Relaxed structures: Ga4PAs2Sb

The amount of Si in Ga4PAs2Sb was varied, by putting it in place of one As atom (site 2 of 2) in cells of 32 and 16 atoms. In each cell the atoms and the lattice relaxed.

Si substituting for As (site 2 of 2) in Ga4PAs2Sb (R3m), 12.5% Si, relaxed in PBEsol (VASP):
{"group": "R3m", "cell": {"a": 8.038, "c": 39.938}, "sites": [["As", "3a", 0, 0, 0.6868], ["As", "9b", 0.0015, 0.5007, 0.6868], ["As", "9b", 0.1683, 0.3365, 0.7675], ["Ga", "3a", 0, 0, 0.2559], ["Ga", "3a", 0, 0, 0.4934], ["Ga", "3a", 0, 0, 0.7485], ["Ga", "3a", 0, 0, 0.9996], ["Ga", "9b", 0.0011, 0.5006, 0.9999], ["Ga", "9b", 0.0016, 0.5008, 0.4948], ["Ga", "9b", 0.1669, 0.3339, 0.5893], ["Ga", "9b", 0.172, 0.3441, 0.0819], ["P", "3a", 0, 0, 0.9405], ["P", "9b", 0.1667, 0.3334, 0.2738], ["Sb", "3a", 0, 0, 0.1893], ["Sb", "9b", 0.0027, 0.5013, 0.1897], ["Si", "3a", 0, 0, 0.4346]]}

Si substituting for As (site 2 of 2) in Ga4PAs2Sb (R3m), 25% Si, relaxed in PBEsol (VASP):
16
Lattice="2.0006 3.4651 0 -2.0006 3.4651 0 -2.0006 -1.155 26.7726" pbc="T T T"
Ga -2.001 3.465 0.012
P -2.001 3.465 2.397
Ga 0 4.62 3.099
Sb 0 4.62 5.767
Ga 0 2.31 6.878
As 0 2.31 9.305
Ga -2.001 3.465 10.134
As -2.001 3.465 12.577
Ga -2.001 1.155 13.405
P -2.001 1.155 15.759
Ga 0 2.31 16.494
Sb 0 2.31 19.131
Ga -2.001 3.465 20.351
Si -2.001 3.465 22.725
Ga -2.001 1.155 23.49
As -2.001 1.155 25.963
